Relaxed structures: SrCr4Se8

In SrCr4Se8, one Cr atom in 8 (site 1 of 2) was replaced by V, Nb or Ta. All runs used one cell of 26 atoms, in which the atoms and the lattice relaxed.

SrCr4Se8 (R-3m), spin-polarized, relaxed in PBEsol:
{"group": "R-3m", "cell": {"a": 7.053, "c": 21.92}, "sites": [["Cr", "3b", 0, 0, 0.5], ["Cr", "9d", 0, 0.5, 0.5], ["Se", "6c", 0, 0, 0.2316], ["Se", "18h", 0.0045, 0.5022, 0.2313], ["Sr", "3a", 0, 0, 0]]}

V substituting for Cr (site 1 of 2) in SrCr4Se8 (R-3m), 1 in 8, spin-polarized, relaxed in PBEsol:
26
Lattice="-3.5196 -6.1009 0.0059 3.512 -6.0965 -0.0127 -0.0357 4.0739 14.6316" pbc="T T T"
Se 0.053 -10.024 2.218
Se -1.68 -7.019 2.215
Se 1.786 -7.019 2.206
Se 0.058 -3.956 2.376
Cr 0.057 -8.019 3.647
Cr -1.777 -5.023 3.677
Cr 1.9 -5.026 3.669
Cr 0.059 -1.825 3.672
Se 1.846 -2.928 5.041
Se 0.063 -6.019 5.056
Se -1.718 -2.929 5.055
Se 0.069 0.106 5.204
Sr 0.082 -3.936 7.271
Se -1.904 -5.183 9.378
Se -0.15 -8.272 9.516
Se 1.623 -5.263 9.53
Se -0.106 -2.131 9.675
Cr -0.225 -6.207 10.918
V 0.003 0.072 10.946
Cr 1.701 -3.251 10.976
Cr -1.924 -3.245 10.955
Se -1.861 -1.112 12.23
Se -0.125 -4.217 12.379
Se 1.597 -1.178 12.367
Se -0.086 1.893 12.524
Sr 0.011 -7.98 14.613

Nb substituting for Cr (site 1 of 2) in SrCr4Se8 (R-3m), 1 in 8, spin-polarized, relaxed in PBEsol:
26
Lattice="-3.5261 -6.1301 -0.0374 3.5458 -6.1415 0 0.0714 4.1356 14.7736" pbc="T T T"
Sr -3.384 -6.293 0.072
Se 0.121 -10.289 2.217
Se -1.665 -7.29 2.315
Se 1.861 -7.318 2.282
Se 0.128 -4.257 2.28
Cr 0.101 -8.311 3.681
Cr 1.941 -5.255 3.688
Cr -1.704 -5.185 3.681
Cr 0.059 -2.247 3.712
Se 0.099 -6.271 5.048
Se -1.742 -3.176 5.145
Se 1.886 -3.209 5.118
Se 0.102 -0.178 5.12
Sr 0.095 -4.284 7.29
Se -0.011 -1.876 9.443
Se -0.049 -7.925 9.641
Se -1.843 -4.796 9.605
Se 1.688 -4.899 9.765
Cr -1.782 -2.745 11.048
Cr -0.161 -5.904 11.088
Cr 1.682 -2.802 11.087
Nb 0.089 -0.043 11.087
Se -0.05 2.286 12.408
Se -0.088 -3.853 12.495
Se -1.901 -0.735 12.531
Se 1.727 -0.873 12.731

Ta substituting for Cr (site 1 of 2) in SrCr4Se8 (R-3m), 1 in 8, spin-polarized, relaxed in PBEsol:
26
Lattice="-3.5356 -6.1416 -0.0348 3.551 -6.1504 0 0.0667 4.1388 14.7343" pbc="T T T"
Sr -3.395 -6.301 0.061
Se 0.116 -10.297 2.193
Se -1.673 -7.294 2.295
Se 1.861 -7.322 2.258
Se 0.126 -4.256 2.256
Cr 0.098 -8.317 3.656
Cr 1.945 -5.254 3.661
Cr -1.711 -5.183 3.656
Cr 0.057 -2.243 3.686
Se 0.097 -6.272 5.017
Se -1.747 -3.172 5.119
Se 1.89 -3.204 5.088
Se 0.103 -0.169 5.091
Sr 0.099 -4.284 7.251
Se -0.007 -1.887 9.41
Se -0.04 -7.963 9.6
Se -1.839 -4.836 9.564
Se 1.711 -4.93 9.713
Cr -0.136 -5.936 11.04
Cr -1.781 -2.785 11.006
Cr 1.701 -2.833 11.04
Ta 0.091 -0.046 11.04
Se -0.073 -3.882 12.446
Se -0.04 2.26 12.368
Se -1.882 -0.76 12.483
Se 1.735 -0.881 12.671
